Relaxed structures: Sn4SeTe3

In Sn4SeTe3, one Se atom in 4 was replaced by N, As or Sb. All runs used one cell of 32 atoms, in which the atoms and the lattice relaxed.

Sn4SeTe3 (P2/c), relaxed in LDA (VASP):
{"group": "P2/c", "cell": {"a": 7.547, "b": 8.712, "c": 7.551, "beta": 109.65}, "sites": [["Se", "2f", 0.5, 0.3751, 0.75], ["Sn", "4g", 0.2552, 0.1329, 0.5081], ["Sn", "4g", 0.2638, 0.3812, 0.9975], ["Te", "2e", 0, 0.125, 0.75], ["Te", "2e", 0, 0.3751, 0.25], ["Te", "2f", 0.5, 0.125, 0.25]]}

N substituting for Se in Sn4SeTe3 (P2/c), 1 in 4, relaxed in r2SCAN (our DFT code) (doubtful: the cells may differ in a second way, such as a distortion that only some of them made, so their differences needn't come from the stated change):
32
Lattice="4.9513 0 7.0741 -7.5949 9.2269 0.1179 -7.5949 -9.2269 0.1179" pbc="T T T"
Sn -5.719 -5.846 0.1
Sn -5.644 -1.365 0.138
Sn -13.24 -1.28 0.29
Sn -9.632 5.8 0.357
Se -4.423 -3.231 1.8
Te -0.661 -1.249 1.798
Te -4.47 1.238 1.809
Te -8.256 -5.696 1.916
Te -8.256 -1.281 1.916
Te -8.256 3.533 1.916
Se -4.493 5.996 1.914
Te -12.041 1.238 2.023
Sn -3.272 -1.28 3.542
Sn -6.88 5.8 3.475
Sn -3.198 3.381 3.614
Sn -7.075 -3.317 3.723
Sn -10.868 -1.365 3.694
Sn 0.728 1.22 3.8
Sn -6.994 1.525 3.757
Sn -4.14 -5.933 4.241
Te 1.815 -1.252 5.335
Te -2.015 -3.409 5.42
Te -1.938 1.323 5.408
Te -1.95 5.818 5.367
N -5.78 -6.792 5.453
Te -5.78 -1.03 5.453
Te -9.622 1.323 5.498
Se -5.78 3.408 5.453
Sn 0.175 3.294 6.547
Sn 2.901 1.22 6.87
Sn -4.566 1.525 7.149
Sn -4.485 -3.317 7.183

N substituting for Se in Sn4SeTe3 (P2/c), 1 in 4, relaxed in PBEsol (our DFT code):
32
Lattice="4.9376 0 7.0464 -7.496 8.8545 0.0629 -7.496 -8.8545 0.0629" pbc="T T T"
Sn -5.554 -5.463 0.058
Sn -9.425 -3.272 0.127
Sn -5.592 -1.253 0.081
Sn -13.11 -1.1 0.183
Sn -9.434 5.528 0.218
Te -8.136 -5.542 1.84
Se -4.405 -3.265 1.755
Te -8.136 -1.184 1.84
Te -0.64 -1.092 1.777
Te -4.42 1.124 1.762
Te -8.136 3.309 1.84
Te -11.851 1.124 1.918
Se -4.37 5.589 1.863
Sn -3.161 -1.1 3.497
Sn -6.837 5.528 3.463
Sn -6.847 -3.272 3.554
Sn -10.679 -1.253 3.599
Sn -3.222 3.391 3.56
Sn -6.885 1.344 3.677
Sn 0.753 1.262 3.789
Sn -3.975 -5.547 4.093
Te -1.957 -3.343 5.326
Te 1.829 -1.21 5.301
Te -1.897 1.144 5.341
Te -1.881 5.511 5.338
N -5.667 -6.29 5.363
Te -5.667 -1.058 5.363
Te -9.437 1.144 5.386
Se -5.667 3.333 5.363
Sn 0.138 3.307 6.571
Sn 2.905 1.262 6.812
Sn -4.449 1.344 7.05

As substituting for Se in Sn4SeTe3 (P2/c), 1 in 4, relaxed in r2SCAN (our DFT code) (doubtful: the cells may differ in a second way, such as a distortion that only some of them made, so their differences needn't come from the stated change):
32
Lattice="5.0745 0 7.1619 -7.6709 9.0427 0.0416 -7.6709 -9.0427 0.0416" pbc="T T T"
Sn -5.777 -1.086 0.04
Sn -5.624 -5.506 0.071
Sn -9.71 -3.402 0.077
Sn -13.446 -1.061 0.079
Sn -9.597 5.693 0.093
Te -8.32 -5.735 1.842
Se -4.524 -3.567 1.85
Te -0.649 -1.266 1.801
Te -8.32 -1.246 1.842
Te -4.487 1.051 1.818
Te -8.32 3.314 1.842
Se -4.445 5.475 1.793
Te -12.153 1.051 1.867
Sn -6.93 -3.402 3.607
Sn -10.863 -1.086 3.645
Sn -3.194 -1.061 3.606
Sn -3.345 3.536 3.573
Sn -7.043 5.693 3.592
Sn -3.437 -5.499 3.652
Sn -7.016 1.28 3.685
Sn 0.721 1.391 3.764
As -5.783 -5.675 5.423
Te -1.928 -3.47 5.391
Te -5.783 -1.223 5.423
Te 1.888 -1.217 5.382
Te -9.624 1.015 5.442
Te -1.941 1.015 5.405
Se -5.783 3.2 5.423
Te -1.966 5.573 5.414
Sn 3.056 1.391 7
Sn -4.549 1.28 7.162
Sn -0.458 3.544 7.153

As substituting for Se in Sn4SeTe3 (P2/c), 1 in 4, relaxed in PBEsol (our DFT code):
32
Lattice="5.0286 0 7.1048 -7.5799 8.7902 0.0259 -7.5799 -8.7902 0.0259" pbc="T T T"
Sn -13.257 -1.151 0.103
Sn -5.674 -1.177 0.086
Sn -9.558 5.461 0.082
Te -8.218 -5.497 1.809
Se -4.428 -3.305 1.797
Te -8.218 -1.092 1.809
Te -0.638 -1.11 1.783
Te -12.004 1.093 1.822
Te -4.431 1.093 1.795
Te -8.218 3.296 1.809
Se -4.428 5.486 1.794
Sn -10.761 -1.177 3.532
Sn -3.178 -1.151 3.514
Sn -6.877 5.461 3.535
Sn -3.343 -5.444 3.641
Sn -6.83 -3.407 3.628
Sn -6.958 1.158 3.612
Sn -3.289 3.346 3.595
Sn 0.686 1.251 3.683
Te -1.91 -3.302 5.343
Te 1.876 -1.104 5.335
Te -1.911 1.088 5.344
As -5.703 -5.478 5.361
Te -5.703 -1.096 5.361
Te -9.496 1.088 5.378
Se -5.703 3.281 5.361
Te -1.917 5.488 5.353
Sn 3.067 1.251 6.987
Sn -0.538 -5.445 7.101
Sn -4.577 -3.407 7.094
Sn -4.449 1.158 7.11
Sn -0.484 3.346 7.055

Sb substituting for Se in Sn4SeTe3 (P2/c), 1 in 4, relaxed in r2SCAN (our DFT code) (doubtful: the cells may differ in a second way, such as a distortion that only some of them made, so their differences needn't come from the stated change):
32
Lattice="5.09 0 7.1956 -7.6947 9.0612 0.0421 -7.6947 -9.0612 0.0421" pbc="T T T"
Sn -9.759 -3.543 0.058
Sn -5.72 -1.307 0.136
Sn -9.616 1.094 0.059
Sn -13.417 -1.299 0.179
Se -4.528 -3.229 1.844
Te -0.651 -1.106 1.809
Te -4.496 1.21 1.832
Se -4.469 5.832 1.817
Te -8.346 -5.569 1.852
Te -8.346 -0.971 1.852
Te -12.195 1.21 1.871
Te -8.346 3.485 1.852
Sn -3.275 -1.299 3.524
Sn -6.933 -3.543 3.645
Sn -10.971 -1.307 3.568
Sn -7.076 1.094 3.645
Sn 0.623 1.104 3.639
Sn -3.282 -5.739 3.701
Sn -3.305 3.349 3.687
Sn -7.022 5.529 3.692
Sb -5.801 -5.633 5.449
Te -1.935 -3.327 5.419
Te 1.894 -1.05 5.407
Te -5.801 -1.034 5.449
Te -1.966 1.247 5.411
Se -5.801 3.578 5.449
Te -1.972 5.734 5.438
Te -9.636 1.247 5.488
Sn -0.602 -5.712 7.169
Sn 3.165 1.104 7.175
Sn -0.626 3.322 7.156
Sn -4.58 5.529 7.207

Sb substituting for Se in Sn4SeTe3 (P2/c), 1 in 4, relaxed in PBEsol (our DFT code):
32
Lattice="5.0491 0 7.1257 -7.6083 8.8193 0.0243 -7.6083 -8.8193 0.0243" pbc="T T T"
Sn -9.595 5.459 0.046
Sn -9.62 -3.35 0.059
Sn -13.299 -1.161 0.096
Sn -5.691 -1.168 0.076
Te -8.248 -5.512 1.812
Se -4.455 -3.312 1.796
Te -0.64 -1.185 1.787
Te -8.248 -1.014 1.812
Te -12.053 1.097 1.82
Te -4.443 1.097 1.803
Te -8.248 3.308 1.812
Se -4.433 5.508 1.803
Sn -10.806 -1.168 3.547
Sn -3.197 -1.161 3.528
Sn -3.269 -5.459 3.587
Sn -6.876 -3.35 3.565
Sn -6.969 1.169 3.634
Sn 0.633 1.165 3.621
Sn -3.294 3.361 3.6
Sn -6.901 5.459 3.578
Sb -5.724 -5.502 5.375
Te -1.912 -3.311 5.361
Te -5.724 -1.091 5.375
Te 1.885 -1.114 5.35
Te -9.524 1.093 5.394
Te -1.923 1.093 5.355
Se -5.724 3.303 5.375
Te -1.926 5.508 5.364
Sn -0.544 -5.458 7.125
Sn -4.478 1.169 7.115
Sn 3.137 1.165 7.079
Sn -0.57 3.361 7.138

Sb substituting for Se in Sn4SeTe3 (P2/c), 1 in 4, relaxed in LDA (VASP):
32
Lattice="5.0175 0 7.0787 -7.5593 8.7629 0.0232 -7.5593 -8.7629 0.0232" pbc="T T T"
Sn -9.539 5.419 0.042
Sn -9.558 -3.328 0.058
Sn -13.209 -1.164 0.099
Sn -5.65 -1.169 0.079
Te -8.195 -5.471 1.799
Se -4.424 -3.282 1.781
Te -0.635 -1.172 1.775
Te -8.195 -1.003 1.799
Te -11.975 1.094 1.806
Te -4.415 1.094 1.792
Te -8.195 3.291 1.799
Se -4.406 5.481 1.793
Sn -6.831 -3.328 3.54
Sn -10.739 -1.169 3.519
Sn -3.181 -1.164 3.499
Sn -3.243 -5.432 3.565
Sn -6.923 1.162 3.609
Sn 0.627 1.151 3.593
Sn -3.27 3.334 3.578
Sn -6.85 5.419 3.555
Sb -5.686 -5.464 5.338
Te -1.901 -3.286 5.326
Te -5.686 -1.079 5.338
Te 1.873 -1.103 5.315
Te -1.911 1.092 5.319
Se -5.686 3.292 5.338
Te -1.912 5.477 5.326
Te -9.461 1.092 5.358
Sn 3.12 1.151 7.037
Sn -0.543 -5.429 7.075
Sn -4.449 1.162 7.067
Sn -0.57 3.331 7.088
